Relaxed structures: Si3Ge3N8

Biaxial strain was applied to Si3Ge3N8 in the (001) plane. Positive strain is tensile. Indices refer to the conventional cell of the ordered crystal (Pm). On the hexagonal axes of the simpler crystal in which Ge and Si aren't told apart, (001) is of the type {10-10}. The atoms and the rest of the lattice relaxed, so that the only stress is the imposed one.

Si3Ge3N8 (Pm), -2.4% biaxial strain in the (001) plane, relaxed in PBE (VASP):
{"group": "Pm", "cell": {"a": 7.679, "b": 2.941, "c": 7.952, "beta": 118.66}, "sites": [["Ge", "1a", 0.406, 0, 0.1758], ["Ge", "1b", 0.1645, 0.5, 0.7645], ["Ge", "1b", 0.6012, 0.5, 0.8301], ["N", "1a", 0.0108, 0, 0.6946], ["N", "1a", 0.3018, 0, 0.3426], ["N", "1a", 0.6757, 0, 0.3348], ["N", "1a", 0.6904, 0, 0.9859], ["N", "1b", 0.327, 0.5, 0.0252], ["N", "1b", 0.3321, 0.5, 0.662], ["N", "1b", 0.6877, 0.5, 0.6485], ["N", "1b", 0.976, 0.5, 0.3058], ["Si", "1a", 0.756, 0, 0.5791], ["Si", "1a", 0.8349, 0, 0.2367], ["Si", "1b", 0.2359, 0.5, 0.4144]]}

Si3Ge3N8 (Pm), -1.2% biaxial strain in the (001) plane, relaxed in PBE (VASP):
{"group": "Pm", "cell": {"a": 7.773, "b": 2.977, "c": 7.924, "beta": 119.2}, "sites": [["Ge", "1a", 0.4075, 0, 0.1769], ["Ge", "1b", 0.1661, 0.5, 0.7638], ["Ge", "1b", 0.5996, 0.5, 0.829], ["N", "1a", 0.0141, 0, 0.6968], ["N", "1a", 0.2965, 0, 0.3381], ["N", "1a", 0.6768, 0, 0.337], ["N", "1a", 0.6869, 0, 0.9845], ["N", "1b", 0.3309, 0.5, 0.6596], ["N", "1b", 0.3312, 0.5, 0.0268], ["N", "1b", 0.6925, 0.5, 0.6522], ["N", "1b", 0.973, 0.5, 0.3046], ["Si", "1a", 0.7604, 0, 0.584], ["Si", "1a", 0.8331, 0, 0.2373], ["Si", "1b", 0.2314, 0.5, 0.4095]]}

Si3Ge3N8 (Pm), +1.2% biaxial strain in the (001) plane, relaxed in PBE (VASP):
{"group": "Pm", "cell": {"a": 7.869, "b": 3.05, "c": 7.886, "beta": 119.29}, "sites": [["Ge", "1a", 0.2302, 0, 0.4098], ["Ge", "1b", 0.4064, 0.5, 0.1689], ["Ge", "1b", 0.7704, 0.5, 0.5969], ["N", "1a", 0.3199, 0, 0.0204], ["N", "1a", 0.338, 0, 0.6789], ["N", "1a", 0.6993, 0, 0.6805], ["N", "1a", 0.957, 0, 0.2866], ["N", "1b", 0.0422, 0.5, 0.7021], ["N", "1b", 0.3076, 0.5, 0.338], ["N", "1b", 0.6655, 0.5, 0.9676], ["N", "1b", 0.6733, 0.5, 0.3288], ["Si", "1a", 0.176, 0, 0.7691], ["Si", "1a", 0.5917, 0, 0.8297], ["Si", "1b", 0.8227, 0.5, 0.2227]]}

Si3Ge3N8 (Pm), +2.4% biaxial strain in the (001) plane, relaxed in PBE (VASP):
{"group": "Pm", "cell": {"a": 7.841, "b": 3.086, "c": 7.858, "beta": 118.25}, "sites": [["Ge", "1a", 0.2296, 0, 0.4106], ["Ge", "1b", 0.4082, 0.5, 0.1703], ["Ge", "1b", 0.7707, 0.5, 0.5959], ["N", "1a", 0.3212, 0, 0.0233], ["N", "1a", 0.3372, 0, 0.6797], ["N", "1a", 0.6982, 0, 0.6777], ["N", "1a", 0.9565, 0, 0.2818], ["N", "1b", 0.043, 0.5, 0.7068], ["N", "1b", 0.3083, 0.5, 0.3408], ["N", "1b", 0.6642, 0.5, 0.9652], ["N", "1b", 0.6742, 0.5, 0.3279], ["Si", "1a", 0.176, 0, 0.7735], ["Si", "1a", 0.5898, 0, 0.8281], ["Si", "1b", 0.8229, 0.5, 0.2185]]}

Si3Ge3N8 (Pm), +2.4% biaxial strain in the (001) plane, other dimensions held, relaxed in PBE (VASP):
{"group": "Pm", "cell": {"a": 7.944, "b": 3.086, "c": 7.962, "beta": 119.13}, "sites": [["Ge", "1a", 0.228, 0, 0.4093], ["Ge", "1b", 0.4062, 0.5, 0.1706], ["Ge", "1b", 0.7725, 0.5, 0.5972], ["N", "1a", 0.3216, 0, 0.0222], ["N", "1a", 0.3383, 0, 0.679], ["N", "1a", 0.6999, 0, 0.6793], ["N", "1a", 0.9549, 0, 0.2853], ["N", "1b", 0.0445, 0.5, 0.7049], ["N", "1b", 0.3045, 0.5, 0.3372], ["N", "1b", 0.6655, 0.5, 0.9659], ["N", "1b", 0.673, 0.5, 0.3286], ["Si", "1a", 0.1784, 0, 0.7717], ["Si", "1a", 0.5918, 0, 0.828], ["Si", "1b", 0.8207, 0.5, 0.2207]]}
